Magnetic moments of CaLaCr3O7 (P21)

The starting structure is that of CaLaAl3O7 (P21), with Al replaced by Cr.

Method
VASP relaxed the atoms and the lattice in PBE+U, with PBE PAW potentials (O, Ca_pv, Cr_pv, La), a 520 eV cutoff, Gaussian smearing of 0.05 eV, U = 3.7 eV on Cr d and 4×3×3 k-points along the computed cell's own vectors. r2SCAN was run once at that geometry, with no U, from the same starting spins. Its potential for Cr has the 3p shell in the core. The spins are collinear and spin–orbit coupling is left out, so no moment has an orbital part. An atom's moment is the part within a sphere round it, so the atoms' moments needn't add up to the cell's. In a test, such moments on V to Ni lay typically 0.2 to 0.4 μB from measured ordered moments. In a test, a search of spin orders like the one below ended with antiparallel spins for three in four known antiferromagnets, and with parallel ones for seven in eight ferromagnets.

Computing times, on virtual CPUs of a shared server
Method | k-points | Work | Runs | Total CPU time
PBE+U (VASP) | 4×3×3 | 1 cell of 24 atoms, relaxed | 9 | 4.6 h
r2SCAN (VASP) | 4×3×3 | 1 cell of 24 atoms, fixed geometry | 1 | 57 min
A total includes any relaxation, mostly from another method's geometry, and further runs for band edges, spin states, other properties or references, whose cells and meshes can differ.

The atoms moved far, or the cell changed much in shape, as it relaxed. So its bonds may not be those of the starting structure. The PBE+U formation energy is against the pure elements, each relaxed by the same method but with no U on Cr. It includes the fitted corrections of Wang et al. (2021) that the Materials Project uses: −0.687 eV for each O and −1.999 eV for each Cr. In a test on known compounds, such values lay typically 0.05 eV per atom from measured enthalpies, and over 0.18 in one case of ten. It doesn't show whether the crystal is stable against other compounds.

Results
Property | Method and value
Net spin moment of the 24-atom cell | PBE+U gives 6.00 μB, r2SCAN gives 5.99 μB
Formation energy | PBE+U gives −2.698 eV/atom
Volume | PBE+U gives 13.12 Å³ per atom

In PBE+U the state given has antiparallel spins that don't cancel, and a gap at the computed k-points. Its spins started with sizes of 4 μB on Cr. The crystal was first relaxed from a start with parallel spins, and two other patterns of signs were then tried at that geometry. The lower lay 20 meV per atom of Cr below the first state, so it was relaxed in its turn and is the one given. The first had parallel spins, with a net moment of 18.00 μB for this cell. An order that wasn't tried may lie lower. The relaxation kept the symmetry of the atoms and their starting spins. Any distortions of under 0.02 Å were then averaged out.

Structure
The crystal is monoclinic (P21). Its 24-atom cell in fractional coordinates:
a, b, c = 5.557, 7.541, 7.524 Å; α, β, γ = 90°, 86.72°, 90°
O 0.3066 0.4822 0.2017
O 0.6934 0.9822 0.7983
O 0.1761 0.8821 0.8509
O 0.8239 0.3821 0.1491
O 0.2646 0.1203 0.5027
O 0.7354 0.6203 0.4973
O 0.256 0.8368 0.2341
O 0.744 0.3368 0.7659
O 0.4138 0.1323 0.0853
O 0.5862 0.6323 0.9147
O 0.707 0.8432 0.1855
O 0.293 0.3432 0.8145
O 0.7363 0.1046 0.4618
O 0.2637 0.6046 0.5382
Ca 0.9963 0.6607 0.0479
Ca 0.0037 0.1607 0.9521
Cr 0.4725 0.8816 0.986
Cr 0.5275 0.3816 0.014
Cr 0.5176 0.1614 0.6759
Cr 0.4824 0.6614 0.3241
Cr 0.5095 0.5286 0.6919
Cr 0.4905 0.0286 0.3081
La 0.0035 0.3662 0.4237
La 0.9965 0.8662 0.5763

Spin moments in μB, in the same order of atoms:
PBE+U: −0.04 −0.04 0.01 0.01 −0.02 −0.02 −0.02 −0.02 −0.02 −0.02 −0.02 −0.02 0.02 0.02 0.01 0.01 2.91 2.91 2.91 2.91 −2.84 −2.84 0.01 0.01
r2SCAN: −0.01 −0.01 0.03 0.03 −0.02 −0.02 −0.01 −0.01 −0.02 −0.02 −0.02 −0.02 0.02 0.02 0.01 0.01 2.82 2.82 2.81 2.81 −2.70 −2.70 0.01 0.01